BaY2PdO5 (Immm)

BaY2PdO5 was built from BaY2NiO5 (Immm) by replacing Ni by Pd.

VASP relaxed the cell in PBEsol, with PBE PAW potentials (O, Y_sv, Pd, Ba_sv_GW), a 520 eV cutoff, Gaussian smearing of 0.1 eV. A copy was also relaxed with the machine-learned potential PET-OMat-S.

Computing times, on virtual CPUs of a shared server
Method | k-points | Work | Runs | Total CPU time
PBEsol (VASP) | 9×9×9 | 4 cells of 9 atoms, relaxed | 33 | 7 h
PET-OMat-S | n/a | 4 cells of 9 atoms, relaxed, some with phonons and elastic constants | 82 | 0.6 min
This crystal was computed as one of a series. A total includes any relaxation, mostly from another method's geometry, and further runs for band edges, spin states, other properties or references, whose cells and meshes can differ.

A machine-learned potential finds that this structure, once disturbed, distorts and gains at least 102 meV per atom. The density of states is a broadened average over interpolated bands, and can be 20% or more from the value at the Fermi level itself.

Orthorhombic, Immm (No. 71), with a = 3.858 Å, b = 5.704 Å, c = 11.664 Å
O 8l (0, 0.257, 0.3433), 2a (0, 0, 0)
Pd 2b (1/2, 0, 0)
Y 4i (0, 0, 0.2028)
Ba 2d (0, 1/2, 0)

Formation energy (eV/atom): PBEsol gives −2.613
Volume per atom (Å³): PBEsol gives 14.26, PET-OMat-S gives 14.95
Density of states at E_F (states/eV per atom): PBEsol gives 0.48

It has no band gap in PBEsol, and the states at the Fermi level are mainly Pd d and O p.

At 0 K, PET-OMat-S finds it unstable against strain.